Relaxed structures: Sc6Zr2O

Films of Sc6Zr2O with (100) faces were cut to different thicknesses. Each has the bulk's composition, and bare surfaces. Indices refer to the conventional cell of the ordered crystal (C2/m). The in-plane lattice was held at the bulk's, and all atoms relaxed.

Sc6Zr2O (C2/m), relaxed in PBEsol:
{"group": "C2/m", "cell": {"a": 11.629, "b": 3.156, "c": 9.998, "beta": 90.4}, "sites": [["O", "2a", 0, 0, 0], ["Sc", "4i", 0.063, 0.5, 0.6239], ["Sc", "4i", 0.0658, 0.5, 0.1271], ["Sc", "4i", 0.1689, 0, 0.8785], ["Zr", "4i", 0.1782, 0, 0.3857]]}

The (100) surface of Sc6Zr2O (C2/m), 5.8 Å film, relaxed in r2SCAN:
9
Lattice="10.2296 0 0 0 3.2317 0 0 0 17.1466" pbc="T T F"
Sc 1.114 1.616 6.73
Zr 6.37 1.616 6.768
Sc 3.826 0 7.692
Sc 8.87 0 7.804
O 10.191 1.616 8.573
Sc 1.283 0 9.343
Sc 6.327 0 9.455
Zr 3.783 1.616 10.379
Sc 9.039 1.616 10.417

The (100) surface of Sc6Zr2O (C2/m), 5.8 Å film, relaxed in PBEsol:
9
Lattice="9.9978 0 0 0 3.1561 0 0 0 17.1466" pbc="T T F"
Sc 1.107 1.578 6.748
Zr 6.196 1.578 6.764
Sc 3.731 0 7.724
Sc 8.664 0 7.776
O 9.96 1.578 8.573
Sc 1.258 0 9.371
Sc 6.192 0 9.423
Zr 3.727 1.578 10.382
Sc 8.816 1.578 10.398

The (100) surface of Sc6Zr2O (C2/m), 11.6 Å film, relaxed in r2SCAN:
18
Lattice="10.2296 0 0 0 3.2317 0 0 0 22.9609" pbc="T T F"
Sc 1.222 1.616 6.712
Zr 6.419 1.616 6.689
Sc 3.901 0 7.759
Sc 8.969 0 7.787
O 0.034 1.616 8.535
Sc 1.339 0 9.32
Sc 6.428 0 9.334
Sc 9.015 1.616 10.503
Zr 3.935 1.616 10.573
Zr 6.18 0 12.388
Sc 1.099 0 12.457
Sc 3.686 1.616 13.627
Sc 8.776 1.616 13.641
O 10.081 0 14.426
Sc 1.146 1.616 15.174
Sc 6.214 1.616 15.202
Sc 8.892 0 16.249
Zr 3.696 0 16.272

The (100) surface of Sc6Zr2O (C2/m), 11.6 Å film, relaxed in PBEsol:
18
Lattice="9.9978 0 0 0 3.1561 0 0 0 22.9609" pbc="T T F"
Sc 1.165 1.578 6.744
Zr 6.217 1.578 6.716
Sc 3.773 0 7.797
Sc 8.726 0 7.792
O 9.993 1.578 8.584
Sc 6.244 0 9.342
Sc 1.286 0 9.355
Sc 8.775 1.578 10.515
Zr 3.833 1.578 10.605
Sc 1.11 0 12.446
Zr 6.053 0 12.356
Sc 3.641 1.578 13.618
Sc 8.599 1.578 13.606
O 9.89 0 14.377
Sc 1.16 1.578 15.169
Sc 6.112 1.578 15.164
Zr 3.668 0 16.244
Sc 8.721 0 16.216

The (100) surface of Sc6Zr2O (C2/m), 17.4 Å film, relaxed in r2SCAN:
27
Lattice="10.2296 0 0 0 3.2317 0 0 0 28.7751" pbc="T T F"
Sc 1.22 1.616 6.696
Zr 6.41 1.616 6.673
Sc 3.899 0 7.758
Sc 8.96 0 7.761
O 0.027 1.616 8.517
Sc 1.334 0 9.293
Sc 6.427 0 9.319
Sc 9.026 1.616 10.473
Zr 3.913 1.616 10.588
Zr 6.201 0 12.341
Sc 1.216 0 12.413
Sc 8.885 1.616 13.612
Sc 3.763 1.616 13.665
O 10.153 0 14.388
Sc 6.313 1.616 15.11
Sc 1.191 1.616 15.163
Zr 3.875 0 16.435
Sc 8.86 0 16.362
Zr 6.163 1.616 18.187
Sc 1.05 1.616 18.302
Sc 3.649 0 19.456
Sc 8.742 0 19.482
O 10.049 1.616 20.258
Sc 1.116 0 21.014
Sc 6.177 0 21.017
Zr 3.666 1.616 22.102
Sc 8.856 1.616 22.079

The (100) surface of Sc6Zr2O (C2/m), 17.4 Å film, relaxed in PBEsol:
27
Lattice="9.9978 0 0 0 3.1561 0 0 0 28.7751" pbc="T T F"
Sc 1.196 1.578 6.741
Zr 6.246 1.578 6.72
Sc 3.804 0 7.804
Sc 8.754 0 7.788
O 0.026 1.578 8.579
Sc 1.317 0 9.348
Sc 6.279 0 9.348
Sc 8.816 1.578 10.511
Zr 3.853 1.578 10.628
Zr 6.067 0 12.343
Sc 1.169 0 12.42
Sc 8.663 1.578 13.613
Sc 3.686 1.578 13.651
O 9.923 0 14.388
Sc 6.162 1.578 15.124
Sc 1.185 1.578 15.162
Zr 3.781 0 16.433
Sc 8.679 0 16.355
Zr 5.995 1.578 18.147
Sc 1.032 1.578 18.264
Sc 3.569 0 19.427
Sc 8.531 0 19.427
O 9.822 1.578 20.196
Sc 1.094 0 20.987
Sc 6.044 0 20.971
Sc 8.651 1.578 22.034
Zr 3.602 1.578 22.055
